Ti2Sn2MoSe10 (C2)

The starting structure is that of SnSe2 (P-3m1), with 2/5 of the Sn replaced by Ti and 1/5 of the Sn replaced by Mo in one ordered arrangement.

rev-vdW-DF2: plane-wave DFT (VASP), gave the structure
r2SCAN+rVV10: meta-GGA DFT (VASP), relaxed for itself

Computing times, on virtual CPUs of a shared server
Method | k-points | One run
rev-vdW-DF2 (VASP) | 5×5×6 | 5.7 min on 8 CPUs
r2SCAN+rVV10 (VASP) | 5×5×6 | 6.7 min on 16 CPUs
One run is the wall time to compute the 15-atom cell from scratch, at fixed geometry with those k-points, plus any analysis of its bands, orbitals and charges, which differs between methods.

The density of states is a broadened average over interpolated bands, and can be 20% or more from the value at the Fermi level itself.

The crystal is monoclinic (C2). Its primitive cell in extended XYZ format, in Å:
15
Lattice="3.174 -9.3139 0.0148 3.174 9.3139 0.0148 0.0266 0 5.9019" pbc="T T T"
Ti 3.174 5.763 0.015
Ti 3.174 -1.838 0.015
Se 5.207 -1.859 1.632
Se 4.333 -0.121 4.408
Se 2.204 3.967 1.599
Se 4.301 -3.6 4.408
Se 2.041 -0.121 1.524
Se 0.968 1.621 4.395
Se 2.074 -3.6 1.524
Se 1.168 -1.859 4.3
Se 5.407 1.621 1.536
Se 4.171 3.967 4.333
Mo 3.174 9 0.015
Sn 3.174 1.965 0.015
Sn 3.174 -5.594 0.015

Formation energy (eV/atom): rev-vdW-DF2 gives −0.636, r2SCAN+rVV10 gives −0.739
Volume per atom (Å³): rev-vdW-DF2 gives 23.26, r2SCAN+rVV10 gives 23.69
Density of states within 0.4 eV of E_F (states/eV per atom): rev-vdW-DF2 gives 0.49, r2SCAN+rVV10 gives 0.42

It has no band gap in rev-vdW-DF2, and the states at the Fermi level are mainly Se p, Mo d and Ti d.